Relaxed structures: Pd4Ag5Sn3

In Pd4Ag5Sn3, one Sn atom in 12 (next to 6 Ag and 6 Sn) was replaced by As, In or Bi. All runs used one cell of 48 atoms, in which the atoms and the lattice relaxed.

Pd4Ag5Sn3 (P3m1), relaxed in r2SCAN:
{"group": "P3m1", "cell": {"a": 3.107, "c": 26.434}, "sites": [["Ag", "1a", 0, 0, 0.1549], ["Ag", "1a", 0, 0, 0.8369], ["Ag", "1c", "2/3", "1/3", 0.2393], ["Ag", "1c", "2/3", "1/3", 0.425], ["Ag", "1c", "2/3", "1/3", 0.5866], ["Pd", "1a", 0, 0, 0.5059], ["Pd", "1c", "2/3", "1/3", 0.0721], ["Pd", "1c", "2/3", "1/3", 0.7542], ["Pd", "1c", "2/3", "1/3", 0.9193], ["Sn", "1a", 0, 0, 0.3324], ["Sn", "1a", 0, 0, 0.6778], ["Sn", "1a", 0, 0, 0.9956]]}

Pd4Ag5Sn3 (P3m1), relaxed in PBEsol:
{"group": "P3m1", "cell": {"a": 3.058, "c": 26.35}, "sites": [["Ag", "1a", 0, 0, 0.1563], ["Ag", "1a", 0, 0, 0.8365], ["Ag", "1c", "2/3", "1/3", 0.2404], ["Ag", "1c", "2/3", "1/3", 0.424], ["Ag", "1c", "2/3", "1/3", 0.5862], ["Pd", "1a", 0, 0, 0.5052], ["Pd", "1c", "2/3", "1/3", 0.0736], ["Pd", "1c", "2/3", "1/3", 0.7538], ["Pd", "1c", "2/3", "1/3", 0.9189], ["Sn", "1a", 0, 0, 0.3326], ["Sn", "1a", 0, 0, 0.6763], ["Sn", "1a", 0, 0, 0.9961]]}

Pd4Ag5Sn3 (P3m1), relaxed in r2SCAN+rVV10:
{"group": "P3m1", "cell": {"a": 3.078, "c": 26.396}, "sites": [["Ag", "1a", 0, 0, 0.1555], ["Ag", "1a", 0, 0, 0.8368], ["Ag", "1c", "2/3", "1/3", 0.2396], ["Ag", "1c", "2/3", "1/3", 0.4246], ["Ag", "1c", "2/3", "1/3", 0.5864], ["Pd", "1a", 0, 0, 0.5056], ["Pd", "1c", "2/3", "1/3", 0.0728], ["Pd", "1c", "2/3", "1/3", 0.7542], ["Pd", "1c", "2/3", "1/3", 0.9191], ["Sn", "1a", 0, 0, 0.3325], ["Sn", "1a", 0, 0, 0.6772], ["Sn", "1a", 0, 0, 0.9958]]}

As substituting for Sn (next to 6 Ag and 6 Sn) in Pd4Ag5Sn3 (P3m1), 1 in 12, relaxed in r2SCAN:
{"group": "P3m1", "cell": {"a": 6.174, "c": 26.556}, "sites": [["Ag", "1a", 0, 0, 0.1555], ["Ag", "1a", 0, 0, 0.837], ["Ag", "1b", "1/3", "2/3", 0.2398], ["Ag", "1b", "1/3", "2/3", 0.4244], ["Ag", "1b", "1/3", "2/3", 0.5856], ["Ag", "3d", 0.33, 0.165, 0.4238], ["Ag", "3d", 0.3311, 0.1655, 0.2402], ["Ag", "3d", 0.334, 0.167, 0.586], ["Ag", "3d", 0.5001, 0.0002, 0.1558], ["Ag", "3d", 0.5002, 0.0004, 0.8371], ["As", "1a", 0, 0, 0.3308], ["Pd", "1a", 0, 0, 0.5053], ["Pd", "1b", "1/3", "2/3", 0.0728], ["Pd", "1b", "1/3", "2/3", 0.7544], ["Pd", "1b", "1/3", "2/3", 0.9195], ["Pd", "3d", 0.3327, 0.1664, 0.9196], ["Pd", "3d", 0.333, 0.1665, 0.7543], ["Pd", "3d", 0.3342, 0.1671, 0.0729], ["Pd", "3d", 0.501, 0.0019, 0.5048], ["Sn", "1a", 0, 0, 0.6773], ["Sn", "1a", 0, 0, 0.9963], ["Sn", "3d", 0.0002, 0.5001, 0.6776], ["Sn", "3d", 0.5, 0, 0.996], ["Sn", "3d", 0.5, 0.0001, 0.3325]]}

As substituting for Sn (next to 6 Ag and 6 Sn) in Pd4Ag5Sn3 (P3m1), 1 in 12, relaxed in PBEsol:
{"group": "P3m1", "cell": {"a": 6.079, "c": 26.443}, "sites": [["Ag", "1a", 0, 0, 0.1571], ["Ag", "1a", 0, 0, 0.8365], ["Ag", "1b", "1/3", "2/3", 0.2409], ["Ag", "1b", "1/3", "2/3", 0.4235], ["Ag", "1b", "1/3", "2/3", 0.585], ["Ag", "3d", 0.3297, 0.1648, 0.4227], ["Ag", "3d", 0.3305, 0.1653, 0.2416], ["Ag", "3d", 0.3336, 0.1668, 0.5855], ["Ag", "3d", 0.5, 0.0001, 0.8366], ["Ag", "3d", 0.5004, 0.0008, 0.1573], ["As", "1a", 0, 0, 0.3318], ["Pd", "1a", 0, 0, 0.5045], ["Pd", "1b", "1/3", "2/3", 0.0745], ["Pd", "1b", "1/3", "2/3", 0.7538], ["Pd", "1b", "1/3", "2/3", 0.9191], ["Pd", "3d", 0.333, 0.1665, 0.9192], ["Pd", "3d", 0.3334, 0.1667, 0.7537], ["Pd", "3d", 0.3337, 0.1669, 0.0745], ["Pd", "3d", 0.5013, 0.0025, 0.5041], ["Sn", "1a", 0, 0, 0.6759], ["Sn", "1a", 0, 0, 0.9968], ["Sn", "3d", 0.0002, 0.5001, 0.6759], ["Sn", "3d", 0.5, 0, 0.9966], ["Sn", "3d", 0.5, 0.0001, 0.3325]]}

In substituting for Sn (next to 6 Ag and 6 Sn) in Pd4Ag5Sn3 (P3m1), 1 in 12, relaxed in r2SCAN:
{"group": "P3m1", "cell": {"a": 6.208, "c": 26.412}, "sites": [["Ag", "1a", 0, 0, 0.1556], ["Ag", "1a", 0, 0, 0.8369], ["Ag", "1b", "1/3", "2/3", 0.24], ["Ag", "1b", "1/3", "2/3", 0.4247], ["Ag", "1b", "1/3", "2/3", 0.5854], ["Ag", "3d", 0.0001, 0.5001, 0.8369], ["Ag", "3d", 0.3299, 0.165, 0.4238], ["Ag", "3d", 0.3307, 0.1653, 0.2403], ["Ag", "3d", 0.3323, 0.1661, 0.5862], ["Ag", "3d", 0.5003, 0.0007, 0.1557], ["In", "1a", 0, 0, 0.3326], ["Pd", "1a", 0, 0, 0.5052], ["Pd", "1b", "1/3", "2/3", 0.0727], ["Pd", "1b", "1/3", "2/3", 0.754], ["Pd", "1b", "1/3", "2/3", 0.9195], ["Pd", "3d", 0.3329, 0.1665, 0.9195], ["Pd", "3d", 0.3336, 0.1668, 0.0726], ["Pd", "3d", 0.3339, 0.1669, 0.7541], ["Pd", "3d", 0.5019, 0.0039, 0.5051], ["Sn", "1a", 0, 0, 0.6776], ["Sn", "1a", 0, 0, 0.996], ["Sn", "3d", 0.0002, 0.5001, 0.6773], ["Sn", "3d", 0.5, 0, 0.9959], ["Sn", "3d", 0.5007, 0.0014, 0.3325]]}

In substituting for Sn (next to 6 Ag and 6 Sn) in Pd4Ag5Sn3 (P3m1), 1 in 12, relaxed in PBEsol:
{"group": "P3m1", "cell": {"a": 6.111, "c": 26.318}, "sites": [["Ag", "1a", 0, 0, 0.157], ["Ag", "1a", 0, 0, 0.8364], ["Ag", "1b", "1/3", "2/3", 0.2411], ["Ag", "1b", "1/3", "2/3", 0.4236], ["Ag", "1b", "1/3", "2/3", 0.5851], ["Ag", "3d", 0.0001, 0.5001, 0.8365], ["Ag", "3d", 0.3304, 0.1652, 0.4229], ["Ag", "3d", 0.3313, 0.1656, 0.2415], ["Ag", "3d", 0.333, 0.1665, 0.5859], ["Ag", "3d", 0.5003, 0.0007, 0.1571], ["In", "1a", 0, 0, 0.3326], ["Pd", "1a", 0, 0, 0.5047], ["Pd", "1b", "1/3", "2/3", 0.0742], ["Pd", "1b", "1/3", "2/3", 0.7535], ["Pd", "1b", "1/3", "2/3", 0.9191], ["Pd", "3d", 0.3331, 0.1665, 0.9191], ["Pd", "3d", 0.3335, 0.1667, 0.0741], ["Pd", "3d", 0.3341, 0.167, 0.7536], ["Pd", "3d", 0.5013, 0.0027, 0.5044], ["Sn", "1a", 0, 0, 0.6763], ["Sn", "1a", 0, 0, 0.9965], ["Sn", "3d", 0.0001, 0.5001, 0.6758], ["Sn", "3d", 0.5, 0, 0.9965], ["Sn", "3d", 0.5004, 0.0007, 0.3326]]}

Bi substituting for Sn (next to 6 Ag and 6 Sn) in Pd4Ag5Sn3 (P3m1), 1 in 12, relaxed in r2SCAN:
{"group": "P3m1", "cell": {"a": 6.258, "c": 26.347}, "sites": [["Ag", "1a", 0, 0, 0.1536], ["Ag", "1a", 0, 0, 0.8372], ["Ag", "1b", "1/3", "2/3", 0.2382], ["Ag", "1b", "1/3", "2/3", 0.4242], ["Ag", "1b", "1/3", "2/3", 0.5907], ["Ag", "3d", 0.0029, 0.5015, 0.153], ["Ag", "3d", 0.3366, 0.1683, 0.5871], ["Ag", "3d", 0.3398, 0.1699, 0.2367], ["Ag", "3d", 0.3454, 0.1727, 0.4284], ["Ag", "3d", 0.5005, 0.001, 0.8368], ["Bi", "1a", 0, 0, 0.3333], ["Pd", "1a", 0, 0, 0.5069], ["Pd", "1b", "1/3", "2/3", 0.0703], ["Pd", "1b", "1/3", "2/3", 0.7548], ["Pd", "1b", "1/3", "2/3", 0.9188], ["Pd", "3d", 0.0172, 0.5086, 0.5079], ["Pd", "3d", 0.3301, 0.165, 0.7546], ["Pd", "3d", 0.3331, 0.1666, 0.0707], ["Pd", "3d", 0.3336, 0.1668, 0.9189], ["Sn", "1a", 0, 0, 0.6776], ["Sn", "1a", 0, 0, 0.9946], ["Sn", "3d", 0.5001, 0.0002, 0.9946], ["Sn", "3d", 0.5005, 0.001, 0.6791], ["Sn", "3d", 0.5006, 0.0012, 0.3323]]}

Bi substituting for Sn (next to 6 Ag and 6 Sn) in Pd4Ag5Sn3 (P3m1), 1 in 12, relaxed in PBEsol:
{"group": "P3m1", "cell": {"a": 6.144, "c": 26.327}, "sites": [["Ag", "1a", 0, 0, 0.1552], ["Ag", "1a", 0, 0, 0.8365], ["Ag", "1b", "1/3", "2/3", 0.2395], ["Ag", "1b", "1/3", "2/3", 0.4243], ["Ag", "1b", "1/3", "2/3", 0.5889], ["Ag", "3d", 0.0025, 0.5012, 0.1546], ["Ag", "3d", 0.334, 0.167, 0.587], ["Ag", "3d", 0.3392, 0.1696, 0.2382], ["Ag", "3d", 0.3418, 0.1709, 0.4267], ["Ag", "3d", 0.5001, 0.0003, 0.8364], ["Bi", "1a", 0, 0, 0.3329], ["Pd", "1a", 0, 0, 0.5062], ["Pd", "1b", "1/3", "2/3", 0.0721], ["Pd", "1b", "1/3", "2/3", 0.7541], ["Pd", "1b", "1/3", "2/3", 0.9185], ["Pd", "3d", 0.0088, 0.5044, 0.507], ["Pd", "3d", 0.3324, 0.1662, 0.7541], ["Pd", "3d", 0.3331, 0.1665, 0.0725], ["Pd", "3d", 0.3333, 0.1666, 0.9185], ["Sn", "1a", 0, 0, 0.6767], ["Sn", "1a", 0, 0, 0.9953], ["Sn", "3d", 0.5002, 0.0003, 0.9953], ["Sn", "3d", 0.5002, 0.0005, 0.6772], ["Sn", "3d", 0.5004, 0.0009, 0.3325]]}

Bi substituting for Sn (next to 6 Ag and 6 Sn) in Pd4Ag5Sn3 (P3m1), 1 in 12, relaxed in r2SCAN+rVV10:
{"group": "P3m1", "cell": {"a": 6.191, "c": 26.354}, "sites": [["Ag", "1a", 0, 0, 0.1543], ["Ag", "1a", 0, 0, 0.8369], ["Ag", "1b", "1/3", "2/3", 0.2387], ["Ag", "1b", "1/3", "2/3", 0.4245], ["Ag", "1b", "1/3", "2/3", 0.5896], ["Ag", "3d", 0.0028, 0.5014, 0.1537], ["Ag", "3d", 0.3349, 0.1674, 0.5871], ["Ag", "3d", 0.3395, 0.1697, 0.2372], ["Ag", "3d", 0.3429, 0.1714, 0.4275], ["Ag", "3d", 0.5003, 0.0005, 0.8367], ["Bi", "1a", 0, 0, 0.3329], ["Pd", "1a", 0, 0, 0.5066], ["Pd", "1b", "1/3", "2/3", 0.0712], ["Pd", "1b", "1/3", "2/3", 0.7546], ["Pd", "1b", "1/3", "2/3", 0.9186], ["Pd", "3d", 0.0114, 0.5057, 0.5075], ["Pd", "3d", 0.3316, 0.1658, 0.7545], ["Pd", "3d", 0.3332, 0.1666, 0.0716], ["Pd", "3d", 0.3334, 0.1667, 0.9187], ["Sn", "1a", 0, 0, 0.6774], ["Sn", "1a", 0, 0, 0.995], ["Sn", "3d", 0.5001, 0.0003, 0.9949], ["Sn", "3d", 0.5003, 0.0006, 0.6783], ["Sn", "3d", 0.5005, 0.0009, 0.3323]]}
